Relaxed structures: MnAl12

In MnAl12, one Al atom in 24 was replaced by Ti, Cr or Pd. All runs used one cell of 26 atoms, in which the atoms and the lattice relaxed.

MnAl12 (Im-3), relaxed in HSEsol:
{"group": "Im-3", "cell": {"a": 7.39}, "sites": [["Al", "24g", 0, 0.3038, 0.1858], ["Mn", "2a", 0, 0, 0]]}

Ti substituting for Al in MnAl12 (Im-3), 1 in 24, relaxed in r2SCAN:
26
Lattice="0.0292 7.4718 0 0 0 -7.4237 -7.3812 -0.0287 0" pbc="T T T"
Al -7.366 2.241 -6.065
Al -5.056 3.726 -5.962
Al -2.313 3.722 -6.005
Al -7.36 5.194 -6.032
Al -1.368 -0.002 -5.156
Al -5.962 7.434 -5.157
Al -3.688 1.467 -5.083
Al -3.676 5.98 -5.089
Al -5.943 2.315 -3.712
Al -1.441 2.359 -3.712
Mn -3.7 3.723 -3.712
Al -5.922 5.113 -3.712
Al -1.46 5.116 -3.712
Al -1.368 -0.002 -2.268
Al -3.688 1.467 -2.34
Al -3.676 5.98 -2.334
Al -5.962 7.434 -2.267
Al -5.056 3.726 -1.461
Al -7.366 2.241 -1.359
Al -2.313 3.722 -1.418
Al -7.36 5.194 -1.391
Mn -7.371 -0.018 0
Al -5.1 1.345 0
Ti -2.233 1.338 0
Al -5.102 6.069 0
Al -2.196 6.069 0

Ti substituting for Al in MnAl12 (Im-3), 1 in 24, relaxed in PBEsol:
26
Lattice="0.033 7.4822 0 0 0 -7.4273 -7.3778 -0.0326 0" pbc="T T T"
Al -7.362 2.242 -6.075
Al -5.052 3.726 -5.969
Al -2.314 3.726 -6.018
Al 0.017 5.227 -6.043
Al -1.367 0.002 -5.162
Al -5.958 7.44 -5.155
Al -3.678 1.462 -5.087
Al -3.672 5.986 -5.088
Al -5.941 2.317 -3.714
Al -1.433 2.368 -3.714
Mn -3.695 3.725 -3.714
Al -5.927 5.108 -3.714
Al -1.453 5.122 -3.714
Al -1.367 0.002 -2.265
Al -3.678 1.462 -2.34
Al -3.672 5.986 -2.34
Al -5.958 7.44 -2.272
Al -5.052 3.726 -1.458
Al -7.362 2.242 -1.352
Al -2.314 3.726 -1.409
Al 0.017 5.227 -1.384
Mn -7.362 -0.023 0
Al -5.08 1.332 0
Ti -2.224 1.348 0
Al -5.095 6.071 0
Al -2.207 6.098 0

Ti substituting for Al in MnAl12 (Im-3), 1 in 24, relaxed in HSE06:
26
Lattice="0.0272 7.4813 0 0 0 -7.4362 -7.386 -0.0268 0" pbc="T T T"
Al -7.367 2.253 -6.078
Al -5.065 3.736 -5.969
Al -2.321 3.721 -6.03
Al 0.013 5.229 -6.043
Al -1.37 -0.001 -5.16
Al -5.964 7.447 -5.163
Al -3.682 1.468 -5.098
Al -3.684 5.989 -5.094
Al -5.951 2.317 -3.718
Al -1.438 2.371 -3.718
Mn -3.706 3.724 -3.718
Al -5.941 5.118 -3.718
Al -1.47 5.122 -3.718
Al -1.37 -0.001 -2.276
Al -3.682 1.468 -2.338
Al -3.684 5.989 -2.342
Al -5.964 7.447 -2.273
Al -5.065 3.736 -1.468
Al -7.367 2.253 -1.359
Al -2.321 3.721 -1.406
Al 0.013 5.229 -1.393
Mn -0.005 0.021 0
Al -5.079 1.348 0
Ti -2.187 1.321 0
Al -5.117 6.077 0
Al -2.209 6.076 0

Ti substituting for Al in MnAl12 (Im-3), 1 in 24, relaxed in HSEsol:
26
Lattice="0.0304 7.4445 0 0 0 -7.3989 -7.3494 -0.03 0" pbc="T T T"
Al -7.331 2.237 -6.05
Al -2.309 3.701 -5.999
Al 0.015 5.204 -6.016
Al -5.036 3.714 -5.938
Al -1.362 -0.001 -5.137
Al -3.662 1.459 -5.072
Al -3.663 5.956 -5.067
Al -5.934 7.408 -5.138
Al -5.919 2.306 -3.699
Al -1.431 2.36 -3.699
Mn -3.686 3.704 -3.699
Al -5.908 5.089 -3.699
Al -1.459 5.093 -3.699
Al -1.362 -0.001 -2.262
Al -3.662 1.459 -2.327
Al -3.663 5.956 -2.332
Al -5.934 7.408 -2.261
Al -5.036 3.714 -1.461
Al -2.309 3.701 -1.4
Al 0.015 5.204 -1.383
Al -7.331 2.237 -1.349
Mn -0.004 0.021 0
Al -5.053 1.336 0
Ti -2.177 1.315 0
Al -5.09 6.047 0
Al -2.197 6.052 0

Cr substituting for Al in MnAl12 (Im-3), 1 in 24, spin-polarized, relaxed in r2SCAN (doubtful):
26
Lattice="-0.0084 7.491 0 0 0 -7.4322 -7.4309 0.0084 0" pbc="T T T"
Al -0.01 2.255 -6.079
Al -5.131 3.746 -5.971
Al -2.362 3.757 -6.005
Al -0.015 5.209 -6.036
Al -1.381 0.022 -5.188
Al -6.032 7.484 -5.157
Al -3.707 1.488 -5.107
Al -3.726 6.015 -5.097
Al -5.991 2.333 -3.716
Al -1.458 2.37 -3.716
Mn -3.74 3.745 -3.716
Al -5.987 5.142 -3.716
Al -1.489 5.153 -3.716
Al -3.707 1.488 -2.325
Al -3.726 6.015 -2.335
Al -6.032 7.484 -2.275
Al -1.381 0.022 -2.245
Al -5.131 3.746 -1.461
Al -0.01 2.255 -1.353
Al -2.362 3.757 -1.427
Al -0.015 5.209 -1.396
Al -5.113 1.376 0
Cr -2.263 1.447 0
Al -5.163 6.071 0
Al -2.272 6.18 0
Mn -7.367 7.458 0

Cr substituting for Al in MnAl12 (Im-3), 1 in 24, spin-polarized, relaxed in PBEsol:
26
Lattice="0.0038 7.4476 0 0 0 -7.3861 -7.3672 -0.0037 0" pbc="T T T"
Al -0.015 2.243 -6.06
Al -2.345 3.702 -6.004
Al -0.022 5.191 -6.02
Al -5.077 3.717 -5.936
Al -1.364 0.028 -5.177
Al -3.649 1.466 -5.085
Al -3.685 5.962 -5.056
Al -5.975 7.432 -5.13
Al -5.928 2.318 -3.693
Al -1.423 2.379 -3.693
Mn -3.697 3.711 -3.693
Al -5.944 5.092 -3.693
Al -1.472 5.112 -3.693
Al -3.649 1.466 -2.301
Al -3.685 5.962 -2.33
Al -5.975 7.432 -2.256
Al -1.364 0.028 -2.209
Al -5.077 3.717 -1.45
Al -2.345 3.702 -1.382
Al -0.022 5.191 -1.366
Al -0.015 2.243 -1.326
Al -5.034 1.341 0
Cr -2.224 1.42 0
Al -5.119 6.041 0
Al -2.272 6.18 0
Mn -7.296 7.423 0

Cr substituting for Al in MnAl12 (Im-3), 1 in 24, spin-polarized, relaxed in HSE06 (doubtful):
26
Lattice="-0.0426 7.553 0 0 0 -7.5429 -7.5704 0.0422 0" pbc="T T T"
Al -0.044 2.318 -6.153
Al -5.255 3.782 -6.093
Al -2.412 3.828 -6.113
Al -7.591 5.236 -6.116
Al -1.404 0.036 -5.232
Al -3.789 1.463 -5.171
Al -3.826 6.134 -5.184
Al -6.183 7.568 -5.205
Al -6.177 2.377 -3.771
Al -1.478 2.398 -3.771
Mn -3.834 3.807 -3.771
Al -6.154 5.209 -3.771
Al -1.489 5.222 -3.771
Al -3.789 1.463 -2.372
Al -3.826 6.134 -2.359
Al -1.404 0.036 -2.311
Al -6.183 7.568 -2.338
Al -5.255 3.782 -1.45
Al -0.044 2.318 -1.39
Al -2.412 3.828 -1.43
Al -7.591 5.236 -1.427
Al -5.166 1.42 0
Cr -2.325 1.466 0
Al -5.244 6.13 0
Al -2.369 6.23 0
Mn -7.535 7.547 0

Cr substituting for Al in MnAl12 (Im-3), 1 in 24, spin-polarized, relaxed in HSEsol (doubtful):
26
Lattice="-0.0639 7.4941 0 0 0 -7.4855 -7.5037 0.0634 0" pbc="T T T"
Al -0.051 2.292 -6.113
Al -2.408 3.791 -6.062
Al -7.539 5.227 -6.073
Al -5.217 3.776 -6.031
Al -1.391 0.046 -5.207
Al -6.151 7.522 -5.174
Al -3.753 1.477 -5.131
Al -3.814 6.079 -5.139
Al -6.117 2.37 -3.743
Al -1.478 2.395 -3.743
Mn -3.813 3.789 -3.743
Al -6.113 5.176 -3.743
Al -1.507 5.189 -3.743
Al -3.753 1.477 -2.354
Al -1.391 0.046 -2.279
Al -3.814 6.079 -2.347
Al -6.151 7.522 -2.311
Al -5.217 3.776 -1.454
Al -0.051 2.292 -1.372
Al -2.408 3.791 -1.424
Al -7.539 5.227 -1.412
Al -5.125 1.431 0
Cr -2.297 1.447 0
Al -5.221 6.11 0
Al -2.355 6.185 0
Mn -7.487 7.512 0

Pd substituting for Al in MnAl12 (Im-3), 1 in 24, relaxed in r2SCAN:
26
Lattice="-0.0368 7.4011 0 0 0 -7.3662 -7.4344 0.0368 0" pbc="T T T"
Al -0.041 2.221 -6.04
Al -2.385 3.711 -5.963
Al -0.038 5.13 -6.007
Al -5.138 3.716 -5.912
Al -1.359 0.024 -5.169
Al -3.703 1.471 -5.063
Al -6.079 7.419 -5.132
Al -3.745 5.959 -5.042
Al -5.983 2.346 -3.683
Al -1.465 2.363 -3.683
Mn -3.737 3.718 -3.683
Al -6.008 5.089 -3.683
Al -1.504 5.086 -3.683
Al -3.703 1.471 -2.304
Al -3.745 5.959 -2.324
Al -1.359 0.024 -2.197
Al -6.079 7.419 -2.235
Al -5.138 3.716 -1.454
Al -2.385 3.711 -1.404
Al -0.038 5.13 -1.359
Al -0.041 2.221 -1.327
Al -5.132 1.393 0
Pd -2.318 1.464 0
Al -5.198 6.034 0
Al -2.312 6.171 0
Mn -7.356 7.373 0

Pd substituting for Al in MnAl12 (Im-3), 1 in 24, relaxed in PBEsol:
26
Lattice="-0.0368 7.4043 0 0 0 -7.3771 -7.4318 0.0369 0" pbc="T T T"
Al -0.045 2.223 -6.055
Al -2.391 3.71 -5.981
Al -0.042 5.129 -6.022
Al -5.134 3.716 -5.926
Al -1.356 0.027 -5.176
Al -3.697 1.465 -5.068
Al -6.082 7.422 -5.134
Al -3.744 5.965 -5.045
Al -5.986 2.35 -3.689
Al -1.457 2.37 -3.689
Mn -3.733 3.72 -3.689
Al -6.017 5.085 -3.689
Al -1.497 5.086 -3.689
Al -3.697 1.465 -2.309
Al -3.744 5.965 -2.332
Al -1.356 0.027 -2.201
Al -6.082 7.422 -2.243
Al -5.134 3.716 -1.451
Al -2.391 3.71 -1.396
Al -0.042 5.129 -1.355
Al -0.045 2.223 -1.322
Al -5.11 1.387 0
Pd -2.316 1.457 0
Al -5.193 6.041 0
Al -2.323 6.193 0
Mn -7.349 7.378 0

Pd substituting for Al in MnAl12 (Im-3), 1 in 24, relaxed in HSE06:
26
Lattice="-0.0436 7.4104 0 0 0 -7.3705 -7.4458 0.0437 0" pbc="T T T"
Al -0.049 2.22 -6.053
Al -2.399 3.722 -5.977
Al -0.041 5.129 -6.016
Al -5.147 3.724 -5.92
Al -1.352 0.024 -5.177
Al -3.71 1.475 -5.059
Al -6.099 7.431 -5.129
Al -3.757 5.976 -5.039
Al -6.001 2.361 -3.685
Al -1.46 2.372 -3.685
Mn -3.746 3.729 -3.685
Al -6.03 5.097 -3.685
Al -1.513 5.088 -3.685
Al -3.71 1.475 -2.311
Al -3.757 5.976 -2.331
Al -1.352 0.024 -2.194
Al -6.099 7.431 -2.241
Al -5.147 3.724 -1.45
Al -2.399 3.722 -1.394
Al -0.041 5.129 -1.354
Al -0.049 2.22 -1.318
Al -5.133 1.391 0
Pd -2.332 1.461 0
Al -5.205 6.054 0
Al -2.329 6.204 0
Mn -7.356 7.383 0

Pd substituting for Al in MnAl12 (Im-3), 1 in 24, relaxed in HSEsol:
26
Lattice="-0.0452 7.3752 0 0 0 -7.3336 -7.4045 0.0453 0" pbc="T T T"
Al -0.049 2.209 -6.025
Al -0.044 5.108 -5.989
Al -5.116 3.709 -5.89
Al -2.388 3.7 -5.947
Al -1.345 0.026 -5.152
Al -6.069 7.399 -5.104
Al -3.688 1.469 -5.034
Al -3.738 5.946 -5.012
Al -5.965 2.352 -3.667
Al -1.453 2.365 -3.667
Mn -3.725 3.712 -3.667
Al -5.998 5.071 -3.667
Al -1.507 5.063 -3.667
Al -3.688 1.469 -2.299
Al -3.738 5.946 -2.321
Al -1.345 0.026 -2.181
Al -6.069 7.399 -2.229
Al -5.116 3.709 -1.443
Al -2.388 3.7 -1.386
Al -0.049 2.209 -1.309
Al -0.044 5.108 -1.345
Al -5.102 1.386 0
Pd -2.316 1.45 0
Al -5.182 6.03 0
Al -2.321 6.176 0
Mn -7.321 7.352 0
